Relaxed structures: Cd3Hg2Zn3S8

Biaxial strain was applied to Cd3Hg2Zn3S8 in the (0001) plane. Positive strain is tensile. Indices refer to the conventional cell of the ordered crystal (P3m1). The atoms and the rest of the lattice relaxed, so that the only stress is the imposed one.

Cd3Hg2Zn3S8 (P3m1), -1% biaxial strain in the (0001) plane, relaxed in HSE06:
{"group": "P3m1", "cell": {"a": 3.996, "c": 26.83}, "sites": [["Cd", "1a", 0, 0, 0.8692], ["Cd", "1b", "1/3", "2/3", 0.2467], ["Cd", "1b", "1/3", "2/3", 0.5102], ["Hg", "1a", 0, 0, 0.3795], ["Hg", "1b", "1/3", "2/3", 0.0022], ["S", "1a", 0, 0, 0.4736], ["S", "1a", 0, 0, 0.9635], ["S", "1b", "1/3", "2/3", 0.0966], ["S", "1b", "1/3", "2/3", 0.3409], ["S", "1b", "1/3", "2/3", 0.6047], ["S", "1b", "1/3", "2/3", 0.8328], ["S", "1c", "2/3", "1/3", 0.2103], ["S", "1c", "2/3", "1/3", 0.7193], ["Zn", "1b", "1/3", "2/3", 0.7456], ["Zn", "1c", "2/3", "1/3", 0.123], ["Zn", "1c", "2/3", "1/3", 0.6319]]}

Cd3Hg2Zn3S8 (P3m1), -1% biaxial strain in the (0001) plane, relaxed in PBEsol:
{"group": "P3m1", "cell": {"a": 3.946, "c": 26.629}, "sites": [["Cd", "1a", 0, 0, 0.869], ["Cd", "1b", "1/3", "2/3", 0.2468], ["Cd", "1b", "1/3", "2/3", 0.5112], ["Hg", "1a", 0, 0, 0.3802], ["Hg", "1b", "1/3", "2/3", 0.0027], ["S", "1a", 0, 0, 0.4739], ["S", "1a", 0, 0, 0.9628], ["S", "1b", "1/3", "2/3", 0.0968], ["S", "1b", "1/3", "2/3", 0.3405], ["S", "1b", "1/3", "2/3", 0.6053], ["S", "1b", "1/3", "2/3", 0.8319], ["S", "1c", "2/3", "1/3", 0.2096], ["S", "1c", "2/3", "1/3", 0.7192], ["Zn", "1b", "1/3", "2/3", 0.7453], ["Zn", "1c", "2/3", "1/3", 0.1227], ["Zn", "1c", "2/3", "1/3", 0.6321]]}

Cd3Hg2Zn3S8 (P3m1), -1% biaxial strain in the (0001) plane, relaxed in r2SCAN:
{"group": "P3m1", "cell": {"a": 3.976, "c": 26.875}, "sites": [["Cd", "1a", 0, 0, 0.8688], ["Cd", "1b", "1/3", "2/3", 0.2467], ["Cd", "1b", "1/3", "2/3", 0.5114], ["Hg", "1a", 0, 0, 0.3805], ["Hg", "1b", "1/3", "2/3", 0.0029], ["S", "1a", 0, 0, 0.474], ["S", "1a", 0, 0, 0.9625], ["S", "1b", "1/3", "2/3", 0.0968], ["S", "1b", "1/3", "2/3", 0.3403], ["S", "1b", "1/3", "2/3", 0.6055], ["S", "1b", "1/3", "2/3", 0.8316], ["S", "1c", "2/3", "1/3", 0.2093], ["S", "1c", "2/3", "1/3", 0.7191], ["Zn", "1b", "1/3", "2/3", 0.7453], ["Zn", "1c", "2/3", "1/3", 0.1229], ["Zn", "1c", "2/3", "1/3", 0.6324]]}

Cd3Hg2Zn3S8 (P3m1), -2% biaxial strain in the (0001) plane, relaxed in HSE06:
{"group": "P3m1", "cell": {"a": 3.956, "c": 27.033}, "sites": [["Cd", "1a", 0, 0, 0.8697], ["Cd", "1b", "1/3", "2/3", 0.2472], ["Cd", "1b", "1/3", "2/3", 0.5109], ["Hg", "1a", 0, 0, 0.3803], ["Hg", "1b", "1/3", "2/3", 0.0029], ["S", "1a", 0, 0, 0.4732], ["S", "1a", 0, 0, 0.963], ["S", "1b", "1/3", "2/3", 0.0962], ["S", "1b", "1/3", "2/3", 0.3404], ["S", "1b", "1/3", "2/3", 0.6044], ["S", "1b", "1/3", "2/3", 0.8321], ["S", "1c", "2/3", "1/3", 0.2097], ["S", "1c", "2/3", "1/3", 0.7188], ["Zn", "1b", "1/3", "2/3", 0.7458], ["Zn", "1c", "2/3", "1/3", 0.1232], ["Zn", "1c", "2/3", "1/3", 0.6322]]}

Cd3Hg2Zn3S8 (P3m1), -2% biaxial strain in the (0001) plane, relaxed in PBEsol:
{"group": "P3m1", "cell": {"a": 3.906, "c": 26.843}, "sites": [["Cd", "1a", 0, 0, 0.8695], ["Cd", "1b", "1/3", "2/3", 0.2473], ["Cd", "1b", "1/3", "2/3", 0.5119], ["Hg", "1a", 0, 0, 0.381], ["Hg", "1b", "1/3", "2/3", 0.0034], ["S", "1a", 0, 0, 0.4735], ["S", "1a", 0, 0, 0.9622], ["S", "1b", "1/3", "2/3", 0.0963], ["S", "1b", "1/3", "2/3", 0.3399], ["S", "1b", "1/3", "2/3", 0.605], ["S", "1b", "1/3", "2/3", 0.8312], ["S", "1c", "2/3", "1/3", 0.209], ["S", "1c", "2/3", "1/3", 0.7187], ["Zn", "1b", "1/3", "2/3", 0.7455], ["Zn", "1c", "2/3", "1/3", 0.123], ["Zn", "1c", "2/3", "1/3", 0.6324]]}

Cd3Hg2Zn3S8 (P3m1), -2% biaxial strain in the (0001) plane, relaxed in r2SCAN:
{"group": "P3m1", "cell": {"a": 3.935, "c": 27.083}, "sites": [["Cd", "1a", 0, 0, 0.8693], ["Cd", "1b", "1/3", "2/3", 0.2472], ["Cd", "1b", "1/3", "2/3", 0.5121], ["Hg", "1a", 0, 0, 0.3812], ["Hg", "1b", "1/3", "2/3", 0.0036], ["S", "1a", 0, 0, 0.4737], ["S", "1a", 0, 0, 0.962], ["S", "1b", "1/3", "2/3", 0.0964], ["S", "1b", "1/3", "2/3", 0.3398], ["S", "1b", "1/3", "2/3", 0.6052], ["S", "1b", "1/3", "2/3", 0.8309], ["S", "1c", "2/3", "1/3", 0.2087], ["S", "1c", "2/3", "1/3", 0.7186], ["Zn", "1b", "1/3", "2/3", 0.7455], ["Zn", "1c", "2/3", "1/3", 0.1231], ["Zn", "1c", "2/3", "1/3", 0.6328]]}

Cd3Hg2Zn3S8 (P3m1), -3% biaxial strain in the (0001) plane, relaxed in HSE06:
{"group": "P3m1", "cell": {"a": 3.915, "c": 27.237}, "sites": [["Cd", "1a", 0, 0, 0.8701], ["Cd", "1b", "1/3", "2/3", 0.2477], ["Cd", "1b", "1/3", "2/3", 0.5115], ["Hg", "1a", 0, 0, 0.381], ["Hg", "1b", "1/3", "2/3", 0.0036], ["S", "1a", 0, 0, 0.4728], ["S", "1a", 0, 0, 0.9625], ["S", "1b", "1/3", "2/3", 0.0958], ["S", "1b", "1/3", "2/3", 0.34], ["S", "1b", "1/3", "2/3", 0.6041], ["S", "1b", "1/3", "2/3", 0.8315], ["S", "1c", "2/3", "1/3", 0.2091], ["S", "1c", "2/3", "1/3", 0.7183], ["Zn", "1b", "1/3", "2/3", 0.7461], ["Zn", "1c", "2/3", "1/3", 0.1234], ["Zn", "1c", "2/3", "1/3", 0.6325]]}

Cd3Hg2Zn3S8 (P3m1), -3% biaxial strain in the (0001) plane, relaxed in PBEsol:
{"group": "P3m1", "cell": {"a": 3.867, "c": 27.055}, "sites": [["Cd", "1a", 0, 0, 0.87], ["Cd", "1b", "1/3", "2/3", 0.2478], ["Cd", "1b", "1/3", "2/3", 0.5126], ["Hg", "1a", 0, 0, 0.3817], ["Hg", "1b", "1/3", "2/3", 0.0041], ["S", "1a", 0, 0, 0.4731], ["S", "1a", 0, 0, 0.9617], ["S", "1b", "1/3", "2/3", 0.0959], ["S", "1b", "1/3", "2/3", 0.3394], ["S", "1b", "1/3", "2/3", 0.6047], ["S", "1b", "1/3", "2/3", 0.8306], ["S", "1c", "2/3", "1/3", 0.2084], ["S", "1c", "2/3", "1/3", 0.7182], ["Zn", "1b", "1/3", "2/3", 0.7458], ["Zn", "1c", "2/3", "1/3", 0.1232], ["Zn", "1c", "2/3", "1/3", 0.6328]]}

Cd3Hg2Zn3S8 (P3m1), -3% biaxial strain in the (0001) plane, relaxed in r2SCAN:
{"group": "P3m1", "cell": {"a": 3.895, "c": 27.291}, "sites": [["Cd", "1a", 0, 0, 0.8697], ["Cd", "1b", "1/3", "2/3", 0.2476], ["Cd", "1b", "1/3", "2/3", 0.5128], ["Hg", "1a", 0, 0, 0.3819], ["Hg", "1b", "1/3", "2/3", 0.0042], ["S", "1a", 0, 0, 0.4733], ["S", "1a", 0, 0, 0.9615], ["S", "1b", "1/3", "2/3", 0.096], ["S", "1b", "1/3", "2/3", 0.3393], ["S", "1b", "1/3", "2/3", 0.6049], ["S", "1b", "1/3", "2/3", 0.8303], ["S", "1c", "2/3", "1/3", 0.2081], ["S", "1c", "2/3", "1/3", 0.7181], ["Zn", "1b", "1/3", "2/3", 0.7457], ["Zn", "1c", "2/3", "1/3", 0.1233], ["Zn", "1c", "2/3", "1/3", 0.6331]]}

Cd3Hg2Zn3S8 (P3m1), -3% biaxial strain in the (0001) plane, other dimensions held, relaxed in HSE06:
{"group": "P3m1", "cell": {"a": 3.915, "c": 26.628}, "sites": [["Cd", "1a", 0, 0, 0.8695], ["Cd", "1b", "1/3", "2/3", 0.2472], ["Cd", "1b", "1/3", "2/3", 0.5113], ["Hg", "1a", 0, 0, 0.3805], ["Hg", "1b", "1/3", "2/3", 0.0031], ["S", "1a", 0, 0, 0.4735], ["S", "1a", 0, 0, 0.9628], ["S", "1b", "1/3", "2/3", 0.0964], ["S", "1b", "1/3", "2/3", 0.3404], ["S", "1b", "1/3", "2/3", 0.6049], ["S", "1b", "1/3", "2/3", 0.8319], ["S", "1c", "2/3", "1/3", 0.2095], ["S", "1c", "2/3", "1/3", 0.719], ["Zn", "1b", "1/3", "2/3", 0.7454], ["Zn", "1c", "2/3", "1/3", 0.1228], ["Zn", "1c", "2/3", "1/3", 0.6321]]}

Cd3Hg2Zn3S8 (P3m1), -3% biaxial strain in the (0001) plane, other dimensions held, relaxed in PBEsol:
{"group": "P3m1", "cell": {"a": 3.867, "c": 26.418}, "sites": [["Cd", "1a", 0, 0, 0.8693], ["Cd", "1b", "1/3", "2/3", 0.2472], ["Cd", "1b", "1/3", "2/3", 0.5123], ["Hg", "1a", 0, 0, 0.3812], ["Hg", "1b", "1/3", "2/3", 0.0035], ["S", "1a", 0, 0, 0.4738], ["S", "1a", 0, 0, 0.9621], ["S", "1b", "1/3", "2/3", 0.0966], ["S", "1b", "1/3", "2/3", 0.3399], ["S", "1b", "1/3", "2/3", 0.6055], ["S", "1b", "1/3", "2/3", 0.831], ["S", "1c", "2/3", "1/3", 0.2088], ["S", "1c", "2/3", "1/3", 0.7189], ["Zn", "1b", "1/3", "2/3", 0.745], ["Zn", "1c", "2/3", "1/3", 0.1225], ["Zn", "1c", "2/3", "1/3", 0.6323]]}

Cd3Hg2Zn3S8 (P3m1), -3% biaxial strain in the (0001) plane, other dimensions held, relaxed in r2SCAN:
{"group": "P3m1", "cell": {"a": 3.895, "c": 26.667}, "sites": [["Cd", "1a", 0, 0, 0.8692], ["Cd", "1b", "1/3", "2/3", 0.2471], ["Cd", "1b", "1/3", "2/3", 0.5125], ["Hg", "1a", 0, 0, 0.3814], ["Hg", "1b", "1/3", "2/3", 0.0037], ["S", "1a", 0, 0, 0.4739], ["S", "1a", 0, 0, 0.9619], ["S", "1b", "1/3", "2/3", 0.0966], ["S", "1b", "1/3", "2/3", 0.3398], ["S", "1b", "1/3", "2/3", 0.6056], ["S", "1b", "1/3", "2/3", 0.8307], ["S", "1c", "2/3", "1/3", 0.2085], ["S", "1c", "2/3", "1/3", 0.7188], ["Zn", "1b", "1/3", "2/3", 0.7451], ["Zn", "1c", "2/3", "1/3", 0.1227], ["Zn", "1c", "2/3", "1/3", 0.6326]]}
